Relaxed structures: Zn2Al5

The amount of Ge in Zn2Al5 was varied, by putting it in place of one Al atom (next to 6 Al and 6 Zn) in cells of 35, 21 and 14 atoms. In each cell the atoms and the lattice relaxed.

Ge substituting for Al (next to 6 Al and 6 Zn) in Zn2Al5 (C2/m), 4% Ge, relaxed in PBE (GPAW):
{"group": "C2/m", "cell": {"a": 9.619, "b": 14.32, "c": 8.348, "beta": 97.38}, "sites": [["Al", "4h", 0, 0.2014, 0.5], ["Al", "4h", 0, 0.4, 0.5], ["Al", "4i", 0.0722, 0.5, 0.7882], ["Al", "4i", 0.1435, 0, 0.075], ["Al", "8j", 0.0697, 0.3, 0.788], ["Al", "8j", 0.0708, 0.1005, 0.7881], ["Al", "8j", 0.1442, 0.2005, 0.0746], ["Al", "8j", 0.1446, 0.4, 0.0749], ["Ge", "2c", 0, 0, 0.5], ["Zn", "4i", 0.2101, 0.5, 0.3589], ["Zn", "8j", 0.2172, 0.3011, 0.3595], ["Zn", "8j", 0.2194, 0.1021, 0.3575]]}

Ge substituting for Al (next to 6 Al and 6 Zn) in Zn2Al5 (C2/m), 6.67% Ge, relaxed in PBE (GPAW):
{"group": "C2/m", "cell": {"a": 9.508, "b": 8.609, "c": 8.396, "beta": 95.0}, "sites": [["Al", "4h", 0, 0.3343, 0.5], ["Al", "4i", 0.0727, 0.5, 0.7849], ["Al", "4i", 0.144, 0, 0.0777], ["Al", "8j", 0.0719, 0.1661, 0.7858], ["Al", "8j", 0.1434, 0.3332, 0.0744], ["Ge", "2c", 0, 0, 0.5], ["Zn", "4i", 0.2099, 0.5, 0.3584], ["Zn", "8j", 0.22, 0.1706, 0.3598]]}

Ge substituting for Al (next to 6 Al and 6 Zn) in Zn2Al5 (C2/m), 10% Ge, relaxed in PBE (GPAW):
14
Lattice="-4.8341 1.413 -0.0351 0.0079 5.6788 0.0754 0.7796 -2.9506 -8.3818" pbc="T T T"
Al -2.72 -1.531 -7.763
Al -2.713 1.296 -7.741
Al -0.074 -1.522 -6.605
Al -0.066 1.305 -6.587
Zn -2.185 -0.079 -5.377
Zn -2.256 2.727 -5.366
Al 0.392 -0.056 -4.172
Ge 0.396 2.784 -4.134
Zn -1.866 1.38 -3.002
Zn -1.787 4.254 -2.938
Al -3.977 2.824 -1.774
Al -3.977 5.676 -1.717
Al -1.331 2.833 -0.617
Al -1.33 5.684 -0.563
